Triclinic Li4Sn3GeN4O4 from first principles

Li4Sn3GeN4O4 was derived from LiSiNO (Pca21) by replacing Si by Sn, then replacing 25% of the Sn by Ge in an ordered pattern.

Structure relaxed by PBEsol in the program VASP. Also run on that structure: the hybrid HSE06@PBE (GPAW). Relaxed separately: the machine-learned potential MACE-MPA-0.

Computing times, on virtual CPUs of a shared server
Method | k-points | One run
PBEsol (VASP) | 4×4×5 | not given
HSE06@PBE (GPAW) | 3×2×3 | 3.4 min on 4 CPUs
MACE-MPA-0 | n/a | under 1 s on 1 CPU
One run is the wall time to compute the 16-atom cell from scratch, at fixed geometry with those k-points, plus any analysis of its bands, orbitals and charges, which differs between methods.

Triclinic, P1 (No. 1), with a = 5.251 Å, b = 5.680 Å, c = 6.674 Å, α = 89.8°, β = 89.9°, γ = 89.9°
Li (0.002, 0.592, 0.611), (0.509, 0.395, 0.411), (0.506, 0.898, 0.608), (0.005, 0.092, 0.387)
N (0.847, 0.416, 0.877), (0.384, 0.584, 0.104), (0.381, 0.118, 0.877), (0.886, 0.918, 0.116)
O (0.377, 0.074, 0.382), (0.882, 0.416, 0.382), (0.879, 0.913, 0.612), (0.381, 0.569, 0.650)
Ge (0.491, 0.432, 0.867)
Sn (0.493, 0.935, 0.134), (0.990, 0.080, 0.847), (0.990, 0.568, 0.135)

Band gap (eV): PBEsol gives 1.84, HSE06@PBE gives 3.21
Formation energy (eV/atom): PBEsol gives −1.073, MACE-MPA-0 gives −1.052
Volume per atom (Å³): PBEsol gives 12.44, MACE-MPA-0 gives 12.99
Bulk modulus (GPa): MACE-MPA-0 gives 66
Harmonic-mean electron mass (m_e): PBEsol gives 0.307
Harmonic-mean hole mass (m_e): PBEsol gives 0.82

In PBEsol the gap is direct; the valence edge is mainly O p and N p; the conduction edge is mainly N s, Sn s and O p.

At 0 K, MACE-MPA-0 finds no imaginary vibration in a supercell of 32 atoms. Its PBEsol energy of mixing from LiSnNO and LiGeNO in the Pca21 structure is +5 meV/atom.